Crystal record: Cd4Ca4AsP3Cl4 (P-6m2)

Cd4Ca4AsP3Cl4 was derived from CdZnAsCl (P3m1; itself made from CdSe by substitution) by replacing Zn by Ca, then replacing 75% of the As by P in an ordered pattern.

We optimised the atoms and lattice with plane-wave PBE in VASP, keeping the symmetry. We then ran revPBE (GPAW) on the result. For comparison we relaxed it with the machine-learned potential PET-OMat-S+D3(BJ).

Computing times, on virtual CPUs of a shared server
Method | k-points | One run
PBE (VASP) | 5×3×3 | not given
revPBE (GPAW) | 5×3×3 | 12 min on 4 CPUs
PET-OMat-S+D3(BJ) | n/a | under 1 s on 1 CPU
One run is the wall time to compute the 16-atom cell from scratch, at fixed geometry with those k-points, plus any analysis of its bands, orbitals and charges, which differs between methods.

The formation energy's elemental references include orthorhombic P.

Hexagonal, P-6m2 (No. 187), with a = 9.309 Å, c = 5.993 Å
Cl 3j (0.1659, 0.3318, 0), 1e (2/3, 1/3, 0)
Ca 3j (1/3, 0.1667, 0), 1c (1/3, 2/3, 0)
P 3k (0.3341, 0.1671, 1/2)
As 1d (1/3, 2/3, 1/2)
Cd 3k (0.1625, 0.3251, 1/2), 1f (2/3, 1/3, 1/2)

Property | Method and value
Band gap (eV) | PBE gives 0.23, revPBE gives 0.32
Formation energy (eV/atom) | PBE gives −1.054, PET-OMat-S+D3(BJ) gives −1.115
Volume per atom (Å³) | PBE gives 28.11, PET-OMat-S+D3(BJ) gives 27.00

The PBE gap is so narrow that the bands may be crossed or inverted.

At 0 K, PET-OMat-S+D3(BJ) finds a vibration that is very soft or unstable.